Relaxed structures: HfSiC2

In HfSiC2, a fraction x of the Hf atoms was replaced by Ti. Every composition used one cell of 12 atoms with 3 of these sites, and the atoms and the lattice relaxed.

HfSiC2 (P3m1), relaxed in PBE (VASP):
{"group": "P3m1", "cell": {"a": 3.377, "c": 5.377}, "sites": [["C", "1b", "1/3", "2/3", 0.3499], ["C", "1c", "2/3", "1/3", 0.9065], ["Hf", "1c", "2/3", "1/3", 0.4896], ["Si", "1b", "1/3", "2/3", 0.0039]]}

HfSiC2 (P3m1), relaxed in vdW-DF-cx (SIESTA):
{"group": "P3m1", "cell": {"a": 3.371, "c": 5.373}, "sites": [["C", "1b", "1/3", "2/3", 0.9049], ["C", "1c", "2/3", "1/3", 0.3516], ["Hf", "1b", "1/3", "2/3", 0.4907], ["Si", "1c", "2/3", "1/3", 0.0028]]}

Hf2TiSi3C6 (P31m), relaxed in vdW-DF-cx (SIESTA):
{"group": "P31m", "cell": {"a": 5.769, "c": 5.294}, "sites": [["C", "1a", 0, 0, 0.1108], ["C", "2b", "1/3", "2/3", 0.0904], ["C", "3c", 0, 0.6825, 0.6433], ["Hf", "2b", "1/3", "2/3", 0.5109], ["Si", "3c", 0, 0.6714, 0.9987], ["Ti", "1a", 0, 0, 0.5105]]}

TiSiC2 (P3m1), relaxed in PBE (VASP):
{"group": "P3m1", "cell": {"a": 3.249, "c": 5.158}, "sites": [["C", "1b", "1/3", "2/3", 0.1008], ["C", "1c", "2/3", "1/3", 0.6353], ["Si", "1c", "2/3", "1/3", 0.0015], ["Ti", "1b", "1/3", "2/3", 0.5124]]}
